Relaxed structures: ZrTi2PdSi4

Biaxial strain was applied to ZrTi2PdSi4 in the (010) plane. Positive strain is tensile. Indices refer to the conventional cell of the ordered crystal (Pm). The atoms and the rest of the lattice relaxed, so that the only stress is the imposed one.

ZrTi2PdSi4 (Pm), +0.5% biaxial strain in the (010) plane, relaxed in PBEsol (Quantum ESPRESSO):
{"group": "Pm", "cell": {"a": 5.086, "b": 3.694, "c": 6.526, "beta": 92.29}, "sites": [["Pd", "1b", 0.3909, 0.5, 0.6528], ["Si", "1a", 0.1506, 0, 0.481], ["Si", "1a", 0.3566, 0, 0.9307], ["Si", "1b", 0.6356, 0.5, 0.0452], ["Si", "1b", 0.8523, 0.5, 0.5569], ["Ti", "1a", 0.6375, 0, 0.3214], ["Ti", "1a", 0.8543, 0, 0.8267], ["Zr", "1b", 0.1222, 0.5, 0.1853]]}

ZrTi2PdSi4 (Pm), +1% biaxial strain in the (010) plane, relaxed in PBEsol (Quantum ESPRESSO):
{"group": "Pm", "cell": {"a": 5.111, "b": 3.677, "c": 6.559, "beta": 92.29}, "sites": [["Pd", "1b", 0.3924, 0.5, 0.6515], ["Si", "1a", 0.1504, 0, 0.4812], ["Si", "1a", 0.3565, 0, 0.9304], ["Si", "1b", 0.6354, 0.5, 0.0454], ["Si", "1b", 0.8523, 0.5, 0.5571], ["Ti", "1a", 0.6371, 0, 0.3216], ["Ti", "1a", 0.8545, 0, 0.8272], ["Zr", "1b", 0.1213, 0.5, 0.1855]]}

ZrTi2PdSi4 (Pm), +1.5% biaxial strain in the (010) plane, relaxed in PBEsol (Quantum ESPRESSO):
{"group": "Pm", "cell": {"a": 5.137, "b": 3.66, "c": 6.591, "beta": 92.29}, "sites": [["Pd", "1b", 0.3938, 0.5, 0.6503], ["Si", "1a", 0.1502, 0, 0.4815], ["Si", "1a", 0.3566, 0, 0.9302], ["Si", "1b", 0.6352, 0.5, 0.0457], ["Si", "1b", 0.8522, 0.5, 0.5574], ["Ti", "1a", 0.6368, 0, 0.3217], ["Ti", "1a", 0.8548, 0, 0.8276], ["Zr", "1b", 0.1205, 0.5, 0.1857]]}

ZrTi2PdSi4 (Pm), +1.5% biaxial strain in the (010) plane, other dimensions held, relaxed in PBEsol (Quantum ESPRESSO):
{"group": "Pm", "cell": {"a": 5.137, "b": 3.711, "c": 6.591, "beta": 92.29}, "sites": [["Pd", "1b", 0.3916, 0.5, 0.6504], ["Si", "1a", 0.1509, 0, 0.4812], ["Si", "1a", 0.3569, 0, 0.9302], ["Si", "1b", 0.6351, 0.5, 0.0459], ["Si", "1b", 0.8522, 0.5, 0.5575], ["Ti", "1a", 0.6383, 0, 0.3219], ["Ti", "1a", 0.8536, 0, 0.827], ["Zr", "1b", 0.1215, 0.5, 0.1859]]}
